Computed properties of BaSrIn4O8 (P1)

This crystal was modelled from SrAl2O4 (C2) by replacing 50% of the Sr by Ba in an ordered pattern, then replacing Al by In.

We optimised the atoms and lattice with plane-wave PBEsol in VASP. We then ran the hybrid HSE06 (VASP) on the result. For comparison we relaxed it with the machine-learned potential MACE-MPA-0.

Computing times, on virtual CPUs of a shared Intel Xeon server
Method | k-points | One run
PBEsol (VASP) | 6×6×3 | 3.8 min on 4 CPUs
r2SCAN (VASP) | 6×6×3 | 7.4 min on 4 CPUs
TASK (VASP) | 6×6×3 | 39 min on 4 CPUs
HSE06 (VASP) | 3×3×2 | 26 min on 16 CPUs
MACE-MPA-0 | n/a | under 1 s on 1 CPU
One run is the wall time to compute the 14-atom cell from scratch, at fixed geometry with those k-points, plus any analysis of its bands, orbitals and charges, which differs between methods. Semilocal runs correct the energies, forces and stresses of HSE06 (VASP) for a coarse k-mesh, and a single run's time leaves them out.

An atom moved by 1.1 Å as the cell relaxed, so its bonds may not be those that it was built with. The cell's proportions changed by 29% as it relaxed. The HSE06 k-mesh is coarse, which can put its gap about 0.05 eV off.

The crystal is triclinic (P1). Its primitive cell in extended XYZ format, in Å:
14
Lattice="5.0648 -2.8864 0.1826 5.0026 2.7779 0.4094 -0.0115 0.3905 7.7578" pbc="T T T"
O 5.043 0.825 0.541
O 5.046 -1.06 4.269
O 6.738 1.397 5.653
O 2.845 1.313 2.601
O 6.542 -1.674 7.922
O 3.515 -1.531 7.724
O 2.526 -1.309 2.576
O 3.11 1.725 5.335
In 6.913 -0.164 4.127
In 3.197 -0.075 4.255
In 6.766 0.336 7.532
In 3.17 -0.042 0.877
Ba 9.997 -0.017 2.526
Sr 4.972 2.973 6.412

Property | Method and value
Band gap (eV) | PBEsol gives 1.25, HSE06 gives 2.71
Formation energy (eV/atom) | PBEsol gives −1.921, MACE-MPA-0 gives −1.982
Volume per atom (Å³) | PBEsol gives 15.77, MACE-MPA-0 gives 16.64
Bulk modulus (GPa) | MACE-MPA-0 gives 76
Harmonic-mean electron mass (m_e) | PBEsol gives 0.250

In PBEsol the gap is nearly direct; the valence edge is mainly O p.

At 0 K, MACE-MPA-0 finds no imaginary vibration in a supercell of 56 atoms.